Relaxed structures: Sr2NiSi3

In Sr2NiSi3, one Ni atom in 4 was replaced by Fe, Co or Cu. All runs used one cell of 24 atoms, in which the atoms and the lattice relaxed.

Sr2NiSi3 (Pmm2), relaxed in vdW-DF3-opt2 (Quantum ESPRESSO):
{"group": "Pmm2", "cell": {"a": 3.945, "b": 4.655, "c": 7.152}, "sites": [["Ni", "1b", 0, 0.5, 0.671], ["Si", "1b", 0, 0.5, 0.3531], ["Si", "1d", 0.5, 0.5, 0.1609], ["Si", "1d", 0.5, 0.5, 0.825], ["Sr", "1a", 0, 0, 0.9987], ["Sr", "1c", 0.5, 0, 0.5083]]}

Sr2NiSi3 (Pmm2), relaxed in r2SCAN+rVV10 (our DFT code):
{"group": "Pmm2", "cell": {"a": 3.934, "b": 4.695, "c": 7.131}, "sites": [["Ni", "1b", 0, 0.5, 0.6706], ["Si", "1b", 0, 0.5, 0.353], ["Si", "1d", 0.5, 0.5, 0.1611], ["Si", "1d", 0.5, 0.5, 0.8252], ["Sr", "1a", 0, 0, 0.9988], ["Sr", "1c", 0.5, 0, 0.5081]]}

Sr2NiSi3 (Pmm2), relaxed in HSE06 (our DFT code):
{"group": "Pmm2", "cell": {"a": 3.901, "b": 4.719, "c": 7.193}, "sites": [["Ni", "1b", 0, 0.5, 0.6676], ["Si", "1b", 0, 0.5, 0.3505], ["Si", "1d", 0.5, 0.5, 0.1601], ["Si", "1d", 0.5, 0.5, 0.8282], ["Sr", "1a", 0, 0, 0.0007], ["Sr", "1c", 0.5, 0, 0.5098]]}

Fe substituting for Ni in Sr2NiSi3 (Pmm2), 1 in 4, spin-polarized, relaxed in r2SCAN (our DFT code):
{"group": "Fmm2", "cell": {"a": 9.452, "b": 15.857, "c": 14.338}, "sites": [["Fe", "4a", 0, 0, 0.9129], ["Ni", "4a", 0, 0, 0.4146], ["Ni", "8c", 0, 0.2495, 0.4155], ["Si", "4a", 0, 0, 0.0779], ["Si", "4a", 0, 0, 0.5727], ["Si", "8c", 0, 0.1249, 0.6675], ["Si", "8c", 0, 0.1251, 0.3388], ["Si", "8c", 0, 0.1265, 0.1716], ["Si", "8c", 0, 0.1287, 0.8344], ["Si", "8c", 0, 0.2497, 0.0735], ["Sr", "8b", 0.25, 0.25, 0.2505], ["Sr", "8d", 0.2485, 0, 0.2496], ["Sr", "16e", 0.2491, 0.1254, 0.4964]]}

Fe substituting for Ni in Sr2NiSi3 (Pmm2), 1 in 4, spin-polarized, relaxed in PBEsol (our DFT code):
{"group": "Fmm2", "cell": {"a": 9.308, "b": 15.7, "c": 14.23}, "sites": [["Fe", "4a", 0, 0, 0.9142], ["Ni", "4a", 0, 0, 0.4144], ["Ni", "8c", 0, 0.249, 0.9146], ["Si", "4a", 0, 0, 0.0754], ["Si", "4a", 0, 0, 0.5727], ["Si", "8c", 0, 0.1247, 0.836], ["Si", "8c", 0, 0.1251, 0.6677], ["Si", "8c", 0, 0.1258, 0.3387], ["Si", "8c", 0, 0.1259, 0.171], ["Si", "8c", 0, 0.2495, 0.073], ["Sr", "8b", 0.25, 0.25, 0.2502], ["Sr", "8d", 0.2499, 0, 0.2513], ["Sr", "16e", 0.2496, 0.1247, 0.9961]]}

Fe substituting for Ni in Sr2NiSi3 (Pmm2), 1 in 4, spin-polarized, relaxed in r2SCAN+rVV10 (our DFT code):
{"group": "Fmm2", "cell": {"a": 9.401, "b": 15.824, "c": 14.306}, "sites": [["Fe", "4a", 0, 0, 0.9129], ["Ni", "4a", 0, 0, 0.4145], ["Ni", "8c", 0, 0.2496, 0.4155], ["Si", "4a", 0, 0, 0.0779], ["Si", "4a", 0, 0, 0.5727], ["Si", "8c", 0, 0.1249, 0.6675], ["Si", "8c", 0, 0.1252, 0.3388], ["Si", "8c", 0, 0.1266, 0.1716], ["Si", "8c", 0, 0.1287, 0.8344], ["Si", "8c", 0, 0.2497, 0.0736], ["Sr", "8b", 0.25, 0.25, 0.2506], ["Sr", "8d", 0.2486, 0, 0.2496], ["Sr", "16e", 0.2492, 0.1254, 0.4963]]}

Fe substituting for Ni in Sr2NiSi3 (Pmm2), 1 in 4, spin-polarized, relaxed in HSE06 (our DFT code) (doubtful):
{"group": "Fmm2", "cell": {"a": 9.435, "b": 15.807, "c": 14.421}, "sites": [["Fe", "4a", 0, 0, 0.9123], ["Ni", "4a", 0, 0, 0.416], ["Ni", "8c", 0, 0.2475, 0.4167], ["Si", "4a", 0, 0, 0.0798], ["Si", "4a", 0, 0, 0.5746], ["Si", "8c", 0, 0.1241, 0.3372], ["Si", "8c", 0, 0.1253, 0.6684], ["Si", "8c", 0, 0.1266, 0.172], ["Si", "8c", 0, 0.1323, 0.833], ["Si", "8c", 0, 0.2496, 0.0744], ["Sr", "8b", 0.25, 0.25, 0.2498], ["Sr", "8d", 0.2486, 0, 0.2482], ["Sr", "16e", 0.2483, 0.126, 0.4959]]}

Co substituting for Ni in Sr2NiSi3 (Pmm2), 1 in 4, relaxed in r2SCAN (our DFT code):
{"group": "Fmm2", "cell": {"a": 9.463, "b": 15.751, "c": 14.272}, "sites": [["Co", "4a", 0, 0, 0.9146], ["Ni", "4a", 0, 0, 0.4144], ["Ni", "8c", 0, 0.2487, 0.9137], ["Si", "4a", 0, 0, 0.0726], ["Si", "4a", 0, 0, 0.5732], ["Si", "8c", 0, 0.1225, 0.838], ["Si", "8c", 0, 0.1248, 0.1695], ["Si", "8c", 0, 0.1251, 0.6689], ["Si", "8c", 0, 0.1258, 0.3378], ["Si", "8c", 0, 0.2496, 0.073], ["Sr", "8b", 0.25, 0.25, 0.2502], ["Sr", "8d", 0.2498, 0, 0.7518], ["Sr", "16e", 0.2498, 0.1247, 0.9964]]}

Co substituting for Ni in Sr2NiSi3 (Pmm2), 1 in 4, relaxed in PBEsol (our DFT code):
{"group": "Fmm2", "cell": {"a": 9.311, "b": 15.672, "c": 14.185}, "sites": [["Co", "4a", 0, 0, 0.9147], ["Ni", "4a", 0, 0, 0.4142], ["Ni", "8c", 0, 0.2489, 0.9136], ["Si", "4a", 0, 0, 0.0726], ["Si", "4a", 0, 0, 0.5731], ["Si", "8c", 0, 0.1227, 0.8381], ["Si", "8c", 0, 0.1248, 0.1696], ["Si", "8c", 0, 0.1252, 0.6689], ["Si", "8c", 0, 0.1257, 0.338], ["Si", "8c", 0, 0.2497, 0.0728], ["Sr", "8b", 0.25, 0.25, 0.2502], ["Sr", "8d", 0.2495, 0, 0.7519], ["Sr", "16e", 0.2495, 0.1247, 0.9963]]}

Co substituting for Ni in Sr2NiSi3 (Pmm2), 1 in 4, relaxed in r2SCAN+rVV10 (our DFT code):
{"group": "Fmm2", "cell": {"a": 9.413, "b": 15.718, "c": 14.24}, "sites": [["Co", "4a", 0, 0, 0.9146], ["Ni", "4a", 0, 0, 0.4144], ["Ni", "8c", 0, 0.2487, 0.9137], ["Si", "4a", 0, 0, 0.0727], ["Si", "4a", 0, 0, 0.5732], ["Si", "8c", 0, 0.1225, 0.838], ["Si", "8c", 0, 0.1248, 0.1695], ["Si", "8c", 0, 0.1251, 0.6689], ["Si", "8c", 0, 0.1257, 0.3378], ["Si", "8c", 0, 0.2496, 0.073], ["Sr", "8b", 0.25, 0.25, 0.2503], ["Sr", "8d", 0.2498, 0, 0.7518], ["Sr", "16e", 0.2498, 0.1247, 0.9964]]}

Co substituting for Ni in Sr2NiSi3 (Pmm2), 1 in 4, relaxed in HSE06 (our DFT code):
{"group": "Fmm2", "cell": {"a": 9.449, "b": 15.59, "c": 14.369}, "sites": [["Co", "4a", 0, 0, 0.916], ["Ni", "4a", 0, 0, 0.4157], ["Ni", "8c", 0, 0.248, 0.915], ["Si", "4a", 0, 0, 0.073], ["Si", "4a", 0, 0, 0.5744], ["Si", "8c", 0, 0.1211, 0.8368], ["Si", "8c", 0, 0.1246, 0.1698], ["Si", "8c", 0, 0.1251, 0.6697], ["Si", "8c", 0, 0.1261, 0.3365], ["Si", "8c", 0, 0.2497, 0.074], ["Sr", "8b", 0.25, 0.25, 0.2494], ["Sr", "8d", 0.2496, 0, 0.2513], ["Sr", "16e", 0.2496, 0.1246, 0.9955]]}

Cu substituting for Ni in Sr2NiSi3 (Pmm2), 1 in 4, relaxed in r2SCAN (our DFT code):
{"group": "Fmm2", "cell": {"a": 9.422, "b": 15.859, "c": 14.311}, "sites": [["Cu", "4a", 0, 0, 0.9127], ["Ni", "4a", 0, 0, 0.4153], ["Ni", "8c", 0, 0.2459, 0.4155], ["Si", "4a", 0, 0, 0.0758], ["Si", "4a", 0, 0, 0.5749], ["Si", "8c", 0, 0.123, 0.3368], ["Si", "8c", 0, 0.1254, 0.1694], ["Si", "8c", 0, 0.1254, 0.6699], ["Si", "8c", 0, 0.1305, 0.8369], ["Si", "8c", 0, 0.2497, 0.5735], ["Sr", "8b", 0.25, 0.25, 0.2507], ["Sr", "8d", 0.2489, 0, 0.7489], ["Sr", "16e", 0.2497, 0.1258, 0.4961]]}

Cu substituting for Ni in Sr2NiSi3 (Pmm2), 1 in 4, relaxed in PBEsol (our DFT code):
{"group": "Fmm2", "cell": {"a": 9.27, "b": 15.771, "c": 14.232}, "sites": [["Cu", "4a", 0, 0, 0.9126], ["Ni", "4a", 0, 0, 0.4154], ["Ni", "8c", 0, 0.2464, 0.4155], ["Si", "4a", 0, 0, 0.0756], ["Si", "4a", 0, 0, 0.5745], ["Si", "8c", 0, 0.1232, 0.337], ["Si", "8c", 0, 0.1252, 0.6699], ["Si", "8c", 0, 0.1255, 0.1695], ["Si", "8c", 0, 0.1301, 0.837], ["Si", "8c", 0, 0.2497, 0.5735], ["Sr", "8b", 0.25, 0.25, 0.2507], ["Sr", "8d", 0.2494, 0, 0.7489], ["Sr", "16e", 0.2495, 0.1258, 0.4961]]}

Cu substituting for Ni in Sr2NiSi3 (Pmm2), 1 in 4, relaxed in vdW-DF3-opt2 (Quantum ESPRESSO):
{"group": "Fmm2", "cell": {"a": 9.289, "b": 15.87, "c": 14.318}, "sites": [["Cu", "4a", 0, 0, 0.9125], ["Ni", "4a", 0, 0, 0.4152], ["Ni", "8c", 0, 0.2465, 0.4154], ["Si", "4a", 0, 0, 0.0757], ["Si", "4a", 0, 0, 0.5745], ["Si", "8c", 0, 0.1232, 0.337], ["Si", "8c", 0, 0.1253, 0.6699], ["Si", "8c", 0, 0.1254, 0.1696], ["Si", "8c", 0, 0.1301, 0.8369], ["Si", "8c", 0, 0.2498, 0.5737], ["Sr", "8b", 0.25, 0.25, 0.2508], ["Sr", "8d", 0.2493, 0, 0.7491], ["Sr", "16e", 0.2495, 0.1258, 0.4959]]}

Cu substituting for Ni in Sr2NiSi3 (Pmm2), 1 in 4, relaxed in r2SCAN+rVV10 (our DFT code):
{"group": "Fmm2", "cell": {"a": 9.37, "b": 15.825, "c": 14.28}, "sites": [["Cu", "4a", 0, 0, 0.9127], ["Ni", "4a", 0, 0, 0.4154], ["Ni", "8c", 0, 0.246, 0.4155], ["Si", "4a", 0, 0, 0.0757], ["Si", "4a", 0, 0, 0.5749], ["Si", "8c", 0, 0.123, 0.3367], ["Si", "8c", 0, 0.1254, 0.1693], ["Si", "8c", 0, 0.1254, 0.6699], ["Si", "8c", 0, 0.1304, 0.8369], ["Si", "8c", 0, 0.2497, 0.5736], ["Sr", "8b", 0.25, 0.25, 0.2508], ["Sr", "8d", 0.2489, 0, 0.749], ["Sr", "16e", 0.2497, 0.1258, 0.496]]}

Cu substituting for Ni in Sr2NiSi3 (Pmm2), 1 in 4, relaxed in HSE06 (our DFT code):
{"group": "Fmm2", "cell": {"a": 9.406, "b": 15.789, "c": 14.368}, "sites": [["Cu", "4a", 0, 0, 0.9125], ["Ni", "4a", 0, 0, 0.4163], ["Ni", "8c", 0, 0.244, 0.4164], ["Si", "4a", 0, 0, 0.0769], ["Si", "4a", 0, 0, 0.5765], ["Si", "8c", 0, 0.1219, 0.3354], ["Si", "8c", 0, 0.1253, 0.1697], ["Si", "8c", 0, 0.1259, 0.6706], ["Si", "8c", 0, 0.1323, 0.8361], ["Si", "8c", 0, 0.2497, 0.5742], ["Sr", "8b", 0.25, 0.25, 0.2502], ["Sr", "8d", 0.2475, 0, 0.7484], ["Sr", "16e", 0.2498, 0.126, 0.4955]]}
